Crystal record: Sr4PdCu3 (Pmm2)

This crystal was modelled from Ca4AuCu3 (Pmm2) by replacing Ca by Sr, then replacing Au by Pd.

How was it computed?
VASP relaxed the cell in r2SCAN, with PBE PAW potentials (Cu, Sr_sv, Pd), a 500 eV cutoff, Gaussian smearing of 0.1 eV. A copy was also relaxed with PBEsol (VASP), the machine-learned potential MACE-MPA-0 and BEEF-vdW (VASP).

Computing times, on virtual CPUs of a shared Intel Xeon server
Method | k-points | One run
r2SCAN (VASP) | 9×9×4 | 5.5 min on 16 CPUs
PBEsol (VASP) | 9×9×4 | 2.8 min on 4 CPUs
BEEF-vdW (VASP) | 9×9×4 | 2.6 min on 12 CPUs
MACE-MPA-0 | n/a | under 1 s on 1 CPU
One run is the wall time to compute the 8-atom cell from scratch, at fixed geometry with those k-points, plus any analysis of its bands, orbitals and charges, which differs between methods.

BEEF-vdW is a GGA with nonlocal correlation for dispersion forces, fitted with surface chemistry in mind. The density of states is a broadened average over interpolated bands, and can be 20% or more from the value at the Fermi level itself.

What does the calculation predict?
Method | Formation energy (eV/atom) | Volume per atom (Å³) | Bulk modulus (GPa) | Density of states at E_F (states/eV per atom)
r2SCAN | −0.200 | 28.12 | n/a | 0.46
PBEsol | −0.174 | 26.94 | n/a | 0.49
MACE-MPA-0 | −0.231 | 28.68 | 28 | n/a
BEEF-vdW | −0.284 | 29.18 | n/a | 0.50

It has no band gap in r2SCAN.

What is known of its stability?
At 0 K, MACE-MPA-0 finds no imaginary vibration in a supercell of 32 atoms.

Where are the atoms?
data_Sr4PdCu3
_symmetry_space_group_name_H-M 'Pmm2'
_symmetry_Int_Tables_number 25
_cell_length_a 4.395
_cell_length_b 4.417
_cell_length_c 11.588
_cell_angle_alpha 90
_cell_angle_beta 90
_cell_angle_gamma 90
loop_
_atom_site_label
_atom_site_fract_x
_atom_site_fract_y
_atom_site_fract_z
Sr1 0 0 0.0045
Sr2 0 0.5 0.2777
Sr3 0.5 0 0.5048
Sr4 0.5 0.5 0.7872
Cu1 0 0 0.6959
Cu2 0 0.5 0.5958
Cu3 0.5 0 0.2022
Pd1 0.5 0.5 0.0816